Ca3Y3As2PS3 (Cm)

This crystal was built from CaYAsS (R3m) by replacing 33.3% of the As by P in an ordered pattern.

Structure relaxed by HSE06 in our DFT code. Relaxed separately: r2SCAN (our DFT code) and the machine-learned potential PET-MAD-S 1.6.

Computing times, on virtual CPUs of a shared AMD EPYC server
Method | k-points | One run
HSE06 (our DFT code) | 3×3×3 | 69 s on 2 CPUs
r2SCAN (our DFT code) | 4×4×4 | 1.8 min on 1 CPU
r2SCAN+rVV10 (our DFT code) | 4×4×4 | 51 s on 1 CPU
TASK (VASP) | 4×4×4 | not given
HISS (our DFT code) | 3×3×3 | 66 s on 2 CPUs
PET-MAD-S 1.6 | n/a | under 1 s on 1 CPU
One run is the wall time to compute the 12-atom cell from scratch, at fixed geometry with those k-points, plus any analysis of its bands, orbitals and charges, which differs between methods. Semilocal runs correct the energies, forces and stresses of HSE06 (our DFT code) and HISS (our DFT code) for a coarse k-mesh, and a single run's time leaves them out.

The formation energy's elemental references include orthorhombic P and the S8 molecule.

data_Ca3Y3As2PS3
_symmetry_space_group_name_H-M 'Cm'
_symmetry_Int_Tables_number 8
_cell_length_a 7.047
_cell_length_b 12.205
_cell_length_c 7.073
_cell_angle_alpha 90
_cell_angle_beta 109.4
_cell_angle_gamma 90
loop_
_atom_site_label
_atom_site_fract_x
_atom_site_fract_y
_atom_site_fract_z
S1 0.2465 0.3333 0.74
S2 0.247 0 0.74
Ca1 0.9965 0 0.0033
Ca2 0.0031 0.3356 0.0026
P1 0.7551 0 0.2651
As1 0.2533 0.1668 0.26
Y1 0.4954 0.3355 0.4925
Y2 0.5016 0 0.4916

Property | HSE06 | r2SCAN | PET-MAD-S 1.6
Band gap (eV) | 1.07 | 0.76 | n/a
Formation energy (eV/atom) | −1.990 | −2.083 | −2.081
Volume per atom (Å³) | 23.91 | 23.95 | 24.11
Bulk modulus (GPa) | 67 | 68 | 61
Harmonic-mean hole mass (m_e) | 0.41 | 0.43 | n/a
Shear modulus (GPa) | 47 | 48 | 43

In HSE06 the gap is indirect. PBEsol in our DFT code disagrees on the band gap, giving 0.22 eV. Local-orbital PBEsol in the program SIESTA disagrees on the band gap, giving 0.34 eV.

At 0 K, PBEsol in our DFT code finds no imaginary vibration at the zone centre.